Ir7NiGe4 (C2/m)

Ir7NiGe4 was modelled from Co7NiGe4 (C2/m; itself made from Co2Ge by substitution) by replacing Co by Ir.

Method
PBEsol: plane-wave DFT (our DFT code), gave the structure
HSE06: hybrid DFT (our DFT code), relaxed for itself
SevenNet-l3i5: machine-learned potential, relaxed for itself
r2SCAN: meta-GGA DFT (VASP), at the PBEsol geometry

Computing times, on virtual CPUs of a shared AMD EPYC server
Method | k-points | One run
PBEsol (our DFT code) | 8×8×8 | 69 s on 2 CPUs
r2SCAN (VASP) | 8×8×8 | not given
HSE03 (our DFT code) | 8×8×8 | 89 s on 16 CPUs
HSE06 (our DFT code) | 8×8×8 | 88 s on 16 CPUs
SevenNet-l3i5 | n/a | under 1 s on 1 CPU
One run is the wall time to compute the 12-atom cell from scratch, at fixed geometry with those k-points, plus any analysis of its bands, orbitals and charges, which differs between methods.

The properties listed below are for a state with no moment on Ni. HSE06 tends to make a metal's bands too wide and its moments too large, so a GGA is often nearer to measurement. The density of states is a broadened average over interpolated bands, and can be 20% or more from the value at the Fermi level itself.

Properties
Property | PBEsol | HSE06 | SevenNet-l3i5 | r2SCAN
Formation energy (eV/atom) | −0.115 | −0.209 | −0.132 | n/a
Volume per atom (Å³) | 13.94 | 13.92 | 14.50 | n/a
Bulk modulus (GPa) | n/a | n/a | 242 | n/a
Density of states within 0.4 eV of E_F (states/eV per atom) | 0.60 | 0.38 | n/a | 0.55

It has no band gap in PBEsol, and the states at the Fermi level are mainly Ir d and Ni d. It has none in HSE03 or HSE06 either. r2SCAN in our DFT code has no result, as it relaxes the parent to another structure.

Stability
At 0 K, SevenNet-l3i5 finds no imaginary vibration in a supercell of 48 atoms.

Structure
data_Ir7NiGe4
_symmetry_space_group_name_H-M 'C2/m'
_symmetry_Int_Tables_number 12
_cell_length_a 12.006
_cell_length_b 3.87
_cell_length_c 8.323
_cell_angle_alpha 90
_cell_angle_beta 120.1
_cell_angle_gamma 90
loop_
_atom_site_label
_atom_site_fract_x
_atom_site_fract_y
_atom_site_fract_z
Ir1 0.5785 0 0.2657
Ir2 0.2499 0 0.2971
Ir3 0 0 0
Ir4 0.1109 0 0.7807
Ni1 0 0.5 0.5
Ge1 0.1377 0 0.4916
Ge2 0.6524 0 0.0085